Relaxed structures: Fe5Co3B4

In Fe5Co3B4, one Fe atom in 15 (next to 4 B, 5 Co and 6 Fe) was replaced by Mn or Ru. All runs used one cell of 36 atoms, in which the atoms and the lattice relaxed.

Fe5Co3B4 (Amm2), spin-polarized, relaxed in PBEsol:
{"group": "Amm2", "cell": {"a": 6.976, "b": 4.144, "c": 7.09}, "sites": [["B", "8f", 0.249, 0.2477, 0.4995], ["Co", "2a", 0, 0, 0.5853], ["Co", "2a", 0, 0, 0.9158], ["Co", "2b", 0.5, 0, 0.4163], ["Fe", "2b", 0.5, 0, 0.0856], ["Fe", "4c", 0.1649, 0, 0.2489], ["Fe", "4c", 0.3348, 0, 0.7506]]}

Fe5Co3B4 (Amm2), spin-polarized, relaxed in r2SCAN (doubtful):
{"group": "Amm2", "cell": {"a": 7.12, "b": 4.19, "c": 7.171}, "sites": [["B", "8f", 0.2471, 0.2426, 0.4989], ["Co", "2a", 0, 0, 0.5842], ["Co", "2a", 0, 0, 0.9179], ["Co", "2b", 0.5, 0, 0.4199], ["Fe", "2b", 0.5, 0, 0.0858], ["Fe", "4c", 0.1649, 0, 0.2471], ["Fe", "4c", 0.3335, 0, 0.7513]]}

Mn substituting for Fe (next to 4 B, 5 Co and 6 Fe) in Fe5Co3B4 (Amm2), 1 in 15, spin-polarized, relaxed in PBEsol:
36
Lattice="6.9677 0 -0.0002 -0.0002 0 7.1031 -0.0001 -6.2018 3.5516" pbc="T T T"
Fe 3.484 0 0.615
Fe 2.331 -2.071 1.779
Fe 4.634 -2.071 1.779
Fe 1.145 0 1.768
Fe 5.817 0 1.77
Co 0 -2.068 2.949
Co 3.486 -4.135 2.956
Co 3.484 0 2.951
B 1.734 -5.163 3.549
B 5.231 -5.167 3.546
B 1.733 -3.11 3.548
B 5.235 -3.109 3.548
B 1.734 -1.021 3.547
B 5.231 -1.02 3.551
Co -0.001 -4.135 4.162
Fe 3.484 -2.067 4.159
Co 0 0 4.158
Fe 2.33 -4.13 5.331
Fe 4.634 -4.131 5.331
Fe 1.157 -2.055 5.321
Fe 5.822 -2.061 5.32
Mn 2.348 0 5.329
Fe 4.611 0 5.331
Co 0 -4.134 6.5
Co 3.486 -2.066 6.508
Co 6.966 0 6.503
B 1.734 -5.18 7.098
B 5.231 -5.182 7.103
B 1.733 -3.092 7.1
B 5.235 -3.092 7.1
B 1.734 -1.038 7.1
B 5.231 -1.034 7.098
Fe 3.484 -4.134 7.711
Co -0.001 -2.067 7.714
Fe 1.157 -4.147 8.872
Fe 5.822 -4.141 8.872

Mn substituting for Fe (next to 4 B, 5 Co and 6 Fe) in Fe5Co3B4 (Amm2), 1 in 15, spin-polarized, relaxed in r2SCAN (doubtful):
36
Lattice="7.1273 0 0.0021 0.0021 0 7.1763 0.0011 -6.2998 3.5881" pbc="T T T"
Fe 3.56 0 0.633
Fe 2.38 -2.092 1.804
Fe 4.755 -2.102 1.808
Fe 1.169 0 1.778
Fe 5.947 0 1.771
Co 3.56 -4.209 3.006
Co 7.119 -2.102 3.004
Co 3.554 0 3.023
B 1.764 -5.204 3.584
B 5.363 -5.229 3.578
B 1.761 -3.183 3.578
B 5.366 -3.194 3.583
B 1.764 -1.036 3.585
B 5.365 -1.003 3.583
Co 7.123 -4.201 4.196
Fe 3.567 -2.111 4.2
Co 0.011 0 4.185
Fe 2.381 -4.208 5.392
Fe 4.757 -4.198 5.396
Fe 1.166 -2.128 5.358
Fe 5.954 -2.099 5.363
Mn 2.387 0 5.396
Fe 4.791 0 5.388
Co 7.12 -4.198 6.592
Co 3.561 -2.091 6.594
Co 0.023 0 6.582
B 1.765 -5.264 7.173
B 5.366 -5.297 7.171
B 1.762 -3.116 7.166
B 5.367 -3.106 7.171
B 1.765 -1.096 7.172
B 5.364 -1.07 7.166
Fe 3.568 -4.189 7.788
Co 7.124 -2.098 7.784
Fe 1.167 -4.172 8.947
Fe 5.955 -4.2 8.951

Ru substituting for Fe (next to 4 B, 5 Co and 6 Fe) in Fe5Co3B4 (Amm2), 1 in 15, spin-polarized, relaxed in PBEsol:
36
Lattice="7.0049 0 0.0009 0.0009 0 7.1198 0.0005 -6.2438 3.5599" pbc="T T T"
Fe 3.513 0 0.622
Fe 2.353 -2.083 1.785
Fe 4.658 -2.083 1.785
Fe 1.154 0 1.77
Fe 5.849 0 1.773
Co 3.515 -4.155 2.97
Co 6.999 -2.085 2.956
Co 3.515 0 2.954
B 1.73 -1.069 3.53
B 5.266 -1.034 3.549
B 5.269 -5.19 3.566
B 1.73 -5.141 3.584
B 1.741 -3.131 3.555
B 5.267 -3.132 3.557
Co 6.997 -4.158 4.174
Fe 3.513 -2.09 4.162
Co 6.99 0 4.151
Fe 2.353 -4.161 5.345
Fe 4.659 -4.161 5.345
Fe 1.141 -2.125 5.329
Fe 5.851 -2.084 5.332
Fe 4.7 0 5.346
Ru 2.344 0 5.351
Co 6.999 -4.159 6.516
Co 3.516 -2.089 6.53
Co 6.996 0 6.54
B 1.731 -5.174 7.09
B 5.267 -5.21 7.109
B 1.741 -3.112 7.115
B 5.267 -3.112 7.117
B 1.731 -1.103 7.144
B 5.269 -1.054 7.126
Fe 3.514 -4.154 7.722
Co 6.997 -2.085 7.734
Fe 5.851 -4.16 8.892
Fe 1.141 -4.119 8.889

Ru substituting for Fe (next to 4 B, 5 Co and 6 Fe) in Fe5Co3B4 (Amm2), 1 in 15, spin-polarized, relaxed in r2SCAN (doubtful):
36
Lattice="7.1572 0 0.0003 0.0003 0 7.193 0.0001 -6.3165 3.5965" pbc="T T T"
Fe 3.588 0 0.631
Fe 2.39 -2.103 1.808
Fe 4.778 -2.103 1.811
Fe 1.178 0 1.773
Fe 5.979 0 1.775
Co 3.594 -4.201 3.027
Co 7.152 -2.109 3.007
Co 3.597 0 3.008
B 1.759 -5.194 3.595
B 5.395 -5.225 3.594
B 1.77 -3.189 3.589
B 5.395 -3.198 3.588
B 1.757 -1.037 3.576
B 5.395 -1.013 3.586
Co 7.155 -4.206 4.205
Fe 3.594 -2.115 4.205
Co 7.139 0 4.19
Fe 2.39 -4.213 5.405
Fe 4.778 -4.214 5.408
Fe 1.153 -2.156 5.371
Fe 5.971 -2.108 5.37
Ru 2.378 0 5.41
Fe 4.8 0 5.408
Co 7.152 -4.208 6.604
Co 3.594 -2.115 6.624
Co 7.134 0 6.618
B 1.757 -5.279 7.173
B 5.395 -5.303 7.183
B 1.771 -3.127 7.185
B 5.395 -3.118 7.185
B 1.759 -1.123 7.192
B 5.395 -1.092 7.191
Fe 3.594 -4.201 7.802
Co 7.155 -2.11 7.801
Fe 1.153 -4.16 8.968
Fe 5.971 -4.208 8.966
